Relaxed structures: MgZn5Se6

Biaxial strain was applied to MgZn5Se6 in the (10-10) plane. Positive strain is tensile. The atoms and the rest of the lattice relaxed, so that the only stress is the imposed one.

MgZn5Se6 (P3m1), -0.8% biaxial strain in the (10-10) plane, relaxed in LDA (VASP):
{"group": "Cm", "cell": {"a": 6.92, "b": 3.935, "c": 19.475, "beta": 90.01}, "sites": [["Mg", "2a", 0.0006, 0, 0.5014], ["Se", "2a", 0.1683, 0.5, 0.1247], ["Se", "2a", 0.1684, 0.5, 0.7965], ["Se", "2a", 0.1696, 0.5, 0.4524], ["Se", "2a", 0.4979, 0.5, 0.2888], ["Se", "2a", 0.4979, 0.5, 0.6318], ["Se", "2a", 0.4982, 0.5, 0.9606], ["Zn", "2a", 0.1665, 0.5, 0.3291], ["Zn", "2a", 0.1666, 0.5, 0.6727], ["Zn", "2a", 0.1669, 0.5, 0.0009], ["Zn", "2a", 0.4996, 0.5, 0.165], ["Zn", "2a", 0.4997, 0.5, 0.8367]]}

MgZn5Se6 (P3m1), +0.8% biaxial strain in the (10-10) plane, relaxed in LDA (VASP):
{"group": "Cm", "cell": {"a": 6.821, "b": 3.998, "c": 19.789, "beta": 90.01}, "sites": [["Mg", "2a", 0.0004, 0, 0.5017], ["Se", "2a", 0.3353, 0, 0.1242], ["Se", "2a", 0.3353, 0, 0.7962], ["Se", "2a", 0.3361, 0, 0.4518], ["Se", "2a", 0.4978, 0.5, 0.6316], ["Se", "2a", 0.4979, 0.5, 0.9602], ["Se", "2a", 0.4979, 0.5, 0.2883], ["Zn", "2a", 0, 0, 0.1654], ["Zn", "2a", 0.0001, 0, 0.8373], ["Zn", "2a", 0.333, 0, 0.6734], ["Zn", "2a", 0.3331, 0, 0.0013], ["Zn", "2a", 0.3332, 0, 0.3293]]}

MgZn5Se6 (P3m1), +1.6% biaxial strain in the (10-10) plane, relaxed in LDA (VASP):
{"group": "Cm", "cell": {"a": 6.775, "b": 4.03, "c": 19.946, "beta": 90.02}, "sites": [["Mg", "2a", 0.0004, 0, 0.5017], ["Se", "2a", 0.3372, 0, 0.7961], ["Se", "2a", 0.3373, 0, 0.124], ["Se", "2a", 0.3385, 0, 0.4514], ["Se", "2a", 0.4956, 0.5, 0.6315], ["Se", "2a", 0.4959, 0.5, 0.96], ["Se", "2a", 0.4959, 0.5, 0.288], ["Zn", "2a", 0, 0, 0.8376], ["Zn", "2a", 0.0002, 0, 0.1656], ["Zn", "2a", 0.3328, 0, 0.6737], ["Zn", "2a", 0.333, 0, 0.0015], ["Zn", "2a", 0.3331, 0, 0.3294]]}

MgZn5Se6 (P3m1), +1.6% biaxial strain in the (10-10) plane, other dimensions held, relaxed in LDA (VASP):
{"group": "Cm", "cell": {"a": 6.87, "b": 4.03, "c": 19.946, "beta": 90.0}, "sites": [["Mg", "2a", 0.0001, 0, 0.5014], ["Se", "2a", 0.3353, 0, 0.1242], ["Se", "2a", 0.3353, 0, 0.7963], ["Se", "2a", 0.3359, 0, 0.4517], ["Se", "2a", 0.4979, 0.5, 0.2882], ["Se", "2a", 0.4979, 0.5, 0.9602], ["Se", "2a", 0.498, 0.5, 0.6317], ["Zn", "2a", 0, 0, 0.1654], ["Zn", "2a", 0.0001, 0, 0.8374], ["Zn", "2a", 0.3332, 0, 0.3293], ["Zn", "2a", 0.3332, 0, 0.6735], ["Zn", "2a", 0.3332, 0, 0.0013]]}
